Relaxed structures: Si4GeSn3

The amount of As in Si4GeSn3 was varied, by putting it in place of one Sn atom (next to 2 Si and 2 Sn) in cells of 32 and 16 atoms. In each cell the atoms and the lattice relaxed.

As substituting for Sn (next to 2 Si and 2 Sn) in Si4GeSn3 (P2), 8.33% As, relaxed in PBEsol (VASP):
32
Lattice="5.8272 5.8587 -5.8025 5.8272 -5.8587 -5.8025 -5.8671 -5.8587 -5.8424" pbc="T T T"
Si 2.901 -5.689 -14.525
As 5.797 -3.082 -14.536
Sn 4.243 -7.28 -13.024
Si 1.503 -4.458 -13.027
Ge 5.789 -5.698 -11.655
Si 2.902 -3.104 -11.652
Ge -0.022 -11.557 -11.615
Sn 1.468 -7.315 -10.193
Si 4.248 -4.46 -10.227
Sn 1.524 -1.421 -10.245
Sn 7.38 -1.393 -10.196
Si 2.878 -5.728 -8.701
Sn -0.03 -3.085 -8.734
Sn 5.817 -3.078 -8.714
Si 2.866 0.17 -8.744
Sn 5.817 2.784 -8.714
Sn -1.528 -7.315 -7.275
Si 1.475 1.469 -7.272
Sn 4.29 -7.25 -7.194
Si -4.308 -4.46 -7.24
Si 1.546 -4.432 -7.198
Sn 4.255 -1.393 -7.231
Ge 0.005 -5.74 -5.837
Si -2.961 -3.104 -5.815
Si 2.928 -3.063 -5.788
Ge 5.802 0.118 -5.788
Si 2.879 2.795 -5.837
Si -1.563 -4.458 -4.441
Si 4.332 -4.39 -4.353
Sn 1.517 -1.391 -4.43
Si 4.261 1.426 -4.426
Si 2.929 0.13 -2.924

As substituting for Sn (next to 2 Si and 2 Sn) in Si4GeSn3 (P2), 16.7% As, relaxed in PBEsol (VASP):
16
Lattice="-5.7894 0 5.7564 5.8997 0 5.8667 0.0552 5.8173 5.8115" pbc="T T T"
As 0.028 2.714 2.906
Si 1.586 1.449 4.416
Ge 0.045 0.137 5.799
Si -2.867 2.74 5.784
Si 2.977 2.762 5.839
Si -1.476 1.412 7.194
Sn 1.615 4.422 7.24
Si 4.369 1.449 7.262
Si -2.838 0.149 8.682
Sn 0.083 2.752 8.717
Si 3.004 0.149 8.753
Si 1.642 1.412 10.241
Sn -1.449 4.422 10.195
Sn 4.432 4.399 10.231
Ge 0.121 0.137 11.636
Sn 1.633 4.399 13.07
